Relaxed structures: Ta6W5Mo

One point defect at a time was put into Ta6W5Mo: Ta vacancy (next to 2 Mo and 6 W); Ta vacancy (next to 1 Mo and 7 W). The perfect cell has 24 atoms. Its lattice was held, and the atoms relaxed.

A neutral Ta vacancy (next to 2 Mo and 6 W) in Ta6W5Mo (Immm), 24-atom cell, relaxed in r2SCAN:
23
Lattice="-4.5594 6.4472 0 4.5594 6.4472 0 -2.2797 3.2236 -6.844" pbc="T T T"
W -2.269 3.268 -4.618
Ta 0.007 4.846 -4.57
W -2.291 6.409 -4.584
Ta -4.558 8.057 -4.564
Ta -0.002 8.057 -4.571
W -2.286 9.661 -4.575
Ta -0.007 11.283 -4.57
W -2.273 12.904 -4.558
W -0.012 3.185 -2.26
Ta -2.278 4.833 -2.28
W -0.007 6.438 -2.269
Ta -2.273 8.07 -2.274
Ta 2.273 8.06 -2.274
W 0.007 9.681 -2.286
Ta -2.282 11.28 -2.273
W -4.548 6.492 -2.226
Mo -2.219 3.2 0
Mo 2.229 3.199 0
Ta 0.003 4.826 0
W -2.347 6.466 0
W 2.338 6.467 0
Ta 0.001 8.061 0
Ta -0.004 11.267 0

A neutral Ta vacancy (next to 2 Mo and 6 W) in Ta6W5Mo (Immm), 24-atom cell, relaxed in PBEsol:
23
Lattice="-4.5329 6.4106 0 4.5329 6.4106 0 -2.2664 3.2053 -6.8034" pbc="T T T"
W -2.256 3.245 -4.586
W -2.277 6.376 -4.557
Ta 0.003 4.816 -4.543
Ta -4.532 8.011 -4.537
Ta -0.001 8.011 -4.544
W -2.272 9.607 -4.547
Ta -0.003 11.222 -4.542
W -2.261 12.83 -4.532
Ta -2.265 4.806 -2.267
W -0.006 6.402 -2.256
Ta -2.263 8.021 -2.261
Ta 2.263 8.017 -2.261
W 0.006 9.625 -2.272
Ta -2.268 11.216 -2.259
W -0.01 3.17 -2.246
W -4.523 6.451 -2.217
Mo -2.211 3.182 0
Mo 2.219 3.183 0
Ta 0.002 4.799 0
W -2.327 6.429 0
W 2.32 6.43 0
Ta 0.001 8.016 0
Ta -0.003 11.202 0

A neutral Ta vacancy (next to 1 Mo and 7 W) in Ta6W5Mo (Immm), 24-atom cell, relaxed in r2SCAN:
23
Lattice="-4.5594 6.4472 0 4.5594 6.4472 0 -2.2797 3.2236 -6.844" pbc="T T T"
Ta -2.281 4.84 -6.84
Ta 0.009 4.841 -4.568
Ta -4.558 8.057 -4.57
Ta -0.001 8.056 -4.561
W -2.287 9.659 -4.561
Ta -0.009 11.279 -4.566
W -2.268 3.265 -4.519
W -2.29 6.403 -4.498
W -2.274 12.905 -4.547
W -0.06 3.25 -2.298
W -4.494 6.423 -2.277
W -0.057 6.421 -2.279
Ta -2.277 8.07 -2.275
Ta 2.277 8.06 -2.276
W 0.051 9.699 -2.297
Ta -2.28 11.28 -2.278
Mo -2.266 3.262 -0.038
Ta 0.004 4.832 -0.002
W -2.291 6.409 -0.048
W 2.286 6.454 -0.008
Ta 0.002 8.064 -0.007
Mo -2.287 9.662 -0.006
Ta -0.006 11.271 -0.001

A neutral Ta vacancy (next to 1 Mo and 7 W) in Ta6W5Mo (Immm), 24-atom cell, relaxed in PBEsol:
23
Lattice="-4.5329 6.4106 0 4.5329 6.4106 0 -2.2664 3.2053 -6.8034" pbc="T T T"
Ta -2.267 4.813 -6.8
W -2.256 3.243 -4.495
Ta 0.006 4.812 -4.542
W -2.276 6.371 -4.478
Ta -4.532 8.011 -4.542
Ta -0.001 8.01 -4.535
W -2.272 9.606 -4.534
Ta -0.006 11.218 -4.541
W -2.262 12.831 -4.521
W -0.055 3.231 -2.282
W -4.473 6.388 -2.264
W -0.053 6.386 -2.266
Ta -2.264 8.025 -2.261
Ta 2.264 8.014 -2.262
W 0.049 9.642 -2.281
Ta -2.267 11.216 -2.264
Mo -2.254 3.24 -0.035
Ta 0.001 4.802 -0.001
W -2.277 6.376 -0.044
W 2.272 6.417 -0.008
Ta 0.001 8.018 -0.006
Mo -2.273 9.607 -0.006
Ta -0.002 11.21 0
